Tetragonal NdSBr from first principles

This crystal was built from NdSF (P4/nmm) by replacing F by Br.

VASP relaxed the cell in PBEsol, with PBE PAW potentials (S, Br, Nd), a 520 eV cutoff, Gaussian smearing of 0.02 eV. That geometry also served for the hybrid HSE06 (VASP) and the hybrid HSE06+SOC (VASP).

Computing times, on virtual CPUs of a shared Intel Xeon server
Method | k-points | One run
PBEsol (VASP) | 6×6×3 | 2.7 min on 2 CPUs
revM06 (VASP) | 3×3×2 | 10 min on 2 CPUs
HSE06 (VASP) | 3×3×2 | 9.3 min on 2 CPUs
HSE06+SOC (VASP) | 3×3×2 | 20 min on 16 CPUs
One run is the wall time to compute the 6-atom cell from scratch, at fixed geometry with those k-points, plus any analysis of its bands, orbitals and charges, which differs between methods.

A machine-learned potential finds that this structure, once disturbed, distorts and gains at least 104 meV per atom. The formation energy's elemental references include the Br2 molecule and the S8 molecule. PBEsol: Without U the 4f levels lie too near the Fermi level. HSE06: An open 4f shell can settle in one of several states. HSE06+SOC: An open 4f shell can settle in one of several states; the spins' axis needn't be the easy one; the orbital moments and any gap depend on which of an open shell's states the run finds, which needn't be the lowest. Bulk NdSBr was computed with parallel spins. At its relaxed geometry under PBEsol, one antiparallel start ends within 15 meV per magnetic atom, so the true order is left open.

The crystal is tetragonal (P4/nmm). Its primitive cell in POSCAR format:
NdSBr
1.0
4.329 0 0
0 4.329 0
0 0 7.5597
Br S Nd
2 2 2
Direct
0 0 0
0.5 0.5 0
0.5 0 0.6402
0 0.5 0.3598
0.5 0 0.2804
0 0.5 0.7196

Band gap (eV): PBEsol gives 0.17, HSE06 gives 1.53, HSE06+SOC gives 1.53
Formation energy (eV/atom): PBEsol gives −1.889
Spin moment per atom (μB): PBEsol gives 1.00, HSE06 gives 1.00, HSE06+SOC gives 0.98
Volume per atom (Å³): PBEsol gives 23.61

The PBEsol gap is so narrow that the bands may be crossed or inverted.

A sample of this composition has been made, with a cell that fits P21/c (Savigny et al., 1973).

At 0 K, PBEsol finds no imaginary vibration at the zone centre, though the machine-learned potential SevenNet-0 finds it unstable against strain.